Relaxed structures: Sr2FeNiO6

Shear strain was applied to Sr2FeNiO6 between [001] and [100]. The strain is the decrease of the right angle between them, in hundredths of a radian. Only the atoms relaxed in the strained cells.

Sr2FeNiO6 (P4/mmm), +1.12% shear strain between [001] and [100], spin-polarized, relaxed in PBE (VASP):
{"group": "P2/m", "cell": {"a": 3.853, "b": 3.853, "c": 7.632, "beta": 90.64}, "sites": [["Fe", "1h", 0.5, 0.5, 0.5], ["Ni", "1e", 0.5, 0.5, 0], ["O", "1b", 0, 0.5, 0], ["O", "1d", 0.5, 0, 0], ["O", "1f", 0, 0.5, 0.5], ["O", "1g", 0.5, 0, 0.5], ["O", "2n", 0.4985, 0.5, 0.2544], ["Sr", "2m", 0.0001, 0, 0.7567]]}

Sr2FeNiO6 (P4/mmm), +2.25% shear strain between [001] and [100], spin-polarized, relaxed in PBE (VASP):
{"group": "P2/m", "cell": {"a": 3.854, "b": 3.853, "c": 7.632, "beta": 91.29}, "sites": [["Fe", "1h", 0.5, 0.5, 0.5], ["Ni", "1e", 0.5, 0.5, 0], ["O", "1b", 0, 0.5, 0], ["O", "1d", 0.5, 0, 0], ["O", "1f", 0, 0.5, 0.5], ["O", "1g", 0.5, 0, 0.5], ["O", "2n", 0.4971, 0.5, 0.2544], ["Sr", "2m", 0.0003, 0, 0.7566]]}

Sr2FeNiO6 (P4/mmm), +3.38% shear strain between [001] and [100], spin-polarized, relaxed in PBE (VASP):
{"group": "P2/m", "cell": {"a": 3.854, "b": 3.853, "c": 7.633, "beta": 91.94}, "sites": [["Fe", "1h", 0.5, 0.5, 0.5], ["Ni", "1e", 0.5, 0.5, 0], ["O", "1b", 0, 0.5, 0], ["O", "1d", 0.5, 0, 0], ["O", "1f", 0, 0.5, 0.5], ["O", "1g", 0.5, 0, 0.5], ["O", "2n", 0.4954, 0.5, 0.2544], ["Sr", "2m", 0.0004, 0, 0.7566]]}
